Hf2Si2CGe3 (Amm2)

Hf2Si2CGe3 was built from Sn2Si2CGe3 (Amm2; itself made from SiGe by substitution) by replacing Sn by Hf.

How was it computed?
The geometry is from PBEsol (GPAW, 550 eV cutoff) under symmetry constraints. Values from the machine-learned potential PET-OMat-S follow a separate relaxation.

Computing times, on virtual CPUs of a shared server
Method | k-points | One run
PBEsol (GPAW) | 10×6×6 | 2.7 min on 6 CPUs
PET-OMat-S | n/a | under 1 s on 1 CPU
One run is the wall time to compute the 8-atom cell from scratch, at fixed geometry with those k-points, plus any analysis of its bands, orbitals and charges, which differs between methods.

The cell's proportions changed by 32% as it relaxed. A machine-learned potential finds that this structure, once disturbed, distorts and gains at least 192 meV per atom. The density of states is a broadened average over interpolated bands, and can be 20% or more from the value at the Fermi level itself. The formation energy's elemental references include diamond-cubic C.

What does the calculation predict?
Formation energy (eV/atom): PBEsol gives 0.212, PET-OMat-S gives 0.205
Volume per atom (Å³): PBEsol gives 19.52, PET-OMat-S gives 20.03
Density of states at E_F (states/eV per atom): PBEsol gives 0.48

It has no band gap in PBEsol, and the states at the Fermi level are mainly Hf d.

What is known of its stability?
At 0 K, PET-OMat-S finds it unstable, with imaginary vibration at the zone centre (down to 71i cm⁻¹). In PBEsol it is unstable against its elements.

Where are the atoms?
The crystal is orthorhombic (Amm2). Its primitive cell in JSON:
{"lattice_angstrom": [[3.6938, 0.0, 0.0], [0.0, 3.3279, 6.3533], [0.0, -3.3279, 6.3533]], "species": ["C", "Si", "Si", "Ge", "Ge", "Ge", "Hf", "Hf"], "fractional": [[0.0, 0.6559, 0.6559], [0.0, 0.5153, 0.9681], [0.0, 0.9681, 0.5153], [0.5, 0.5378, 0.17], [0.0, 0.1189, 0.1189], [0.5, 0.17, 0.5378], [0.5, 0.5599, 0.5599], [0.5, 0.9742, 0.9742]]}